Relaxed structures: AlSb

One point defect at a time was put into AlSb: Al vacancy; Sb vacancy; Al-on-Sb antisite. The perfect cell has 32 atoms. Its lattice was held, and the atoms relaxed.

A neutral Al vacancy in AlSb (F-43m), 32-atom cell, spin-polarized, relaxed in PBE (VASP):
{"group": "I-43m", "cell": {"a": 12.464}, "sites": [["Al", "6b", 0, 0, 0.5], ["Al", "24g", 0.0049, 0.2449, 0.2449], ["Sb", "8c", 0.1094, 0.1094, 0.1094], ["Sb", "24g", 0.1259, 0.1259, 0.6269]]}

A neutral Al-on-Sb antisite in AlSb (F-43m), 32-atom cell, spin-polarized, relaxed in PBE (VASP):
{"group": "I-43m", "cell": {"a": 12.464}, "sites": [["Al", "2a", 0, 0, 0], ["Al", "8c", 0.1201, 0.1201, 0.8799], ["Al", "24g", 0.125, 0.125, 0.3742], ["Sb", "6b", 0, 0, 0.5], ["Sb", "24g", 0.0008, 0.2492, 0.7508]]}
